Relaxed structures: GaBiTe2

In GaBiTe2, every Bi atom was replaced by P or As. Each began in the structure of GaBiTe2, and the atoms and the lattice relaxed within its symmetry.

GaBiTe2 (R-3m), relaxed in AM05 (Quantum ESPRESSO):
{"group": "R-3m", "cell": {"a": 4.393, "c": 21.364}, "sites": [["Bi", "3a", 0, 0, 0], ["Ga", "3b", 0, 0, 0.5], ["Te", "6c", 0, 0, 0.2461]]}

GaBiTe2 (R-3m), relaxed in MS2 (GPAW):
{"group": "R-3m", "cell": {"a": 4.368, "c": 21.255}, "sites": [["Bi", "3a", 0, 0, 0], ["Ga", "3b", 0, 0, 0.5], ["Te", "6c", 0, 0, 0.2452]]}

GaBiTe2 (R-3m), relaxed in MS0 (VASP):
{"group": "R-3m", "cell": {"a": 4.385, "c": 21.511}, "sites": [["Bi", "3a", 0, 0, 0], ["Ga", "3b", 0, 0, 0.5], ["Te", "6c", 0, 0, 0.2462]]}

GaBiTe2 (R-3m), relaxed in WC (SIESTA):
{"group": "R-3m", "cell": {"a": 4.419, "c": 21.494}, "sites": [["Bi", "3a", 0, 0, 0], ["Ga", "3b", 0, 0, 0.5], ["Te", "6c", 0, 0, 0.2461]]}

GaPTe2 (R-3m), unstable to distortion according to a learned potential, relaxed in PBEsol (VASP):
{"group": "R-3m", "cell": {"a": 4.048, "c": 20.094}, "sites": [["Ga", "3b", 0, 0, 0.5], ["P", "3a", 0, 0, 0], ["Te", "6c", 0, 0, 0.2544]]}

GaPTe2 (R-3m), unstable to distortion according to a learned potential, relaxed in AM05 (Quantum ESPRESSO):
{"group": "R-3m", "cell": {"a": 4.043, "c": 20.058}, "sites": [["Ga", "3b", 0, 0, 0.5], ["P", "3a", 0, 0, 0], ["Te", "6c", 0, 0, 0.2541]]}

GaAsTe2 (R-3m), relaxed in PBEsol (VASP):
{"group": "R-3m", "cell": {"a": 4.146, "c": 20.398}, "sites": [["As", "3a", 0, 0, 0], ["Ga", "3b", 0, 0, 0.5], ["Te", "6c", 0, 0, 0.2517]]}

GaAsTe2 (R-3m), relaxed in AM05 (Quantum ESPRESSO):
{"group": "R-3m", "cell": {"a": 4.143, "c": 20.4}, "sites": [["As", "3a", 0, 0, 0], ["Ga", "3b", 0, 0, 0.5], ["Te", "6c", 0, 0, 0.2515]]}

GaAsTe2 (R-3m), relaxed in MS2 (GPAW):
{"group": "R-3m", "cell": {"a": 4.123, "c": 20.241}, "sites": [["As", "3a", 0, 0, 0], ["Ga", "3b", 0, 0, 0.5], ["Te", "6c", 0, 0, 0.2511]]}

GaAsTe2 (R-3m), relaxed in MS0 (VASP):
{"group": "R-3m", "cell": {"a": 4.16, "c": 20.294}, "sites": [["As", "3a", 0, 0, 0], ["Ga", "3b", 0, 0, 0.5], ["Te", "6c", 0, 0, 0.252]]}

GaAsTe2 (R-3m), relaxed in WC (SIESTA):
{"group": "R-3m", "cell": {"a": 4.194, "c": 20.585}, "sites": [["As", "3a", 0, 0, 0], ["Ga", "3b", 0, 0, 0.5], ["Te", "6c", 0, 0, 0.2513]]}
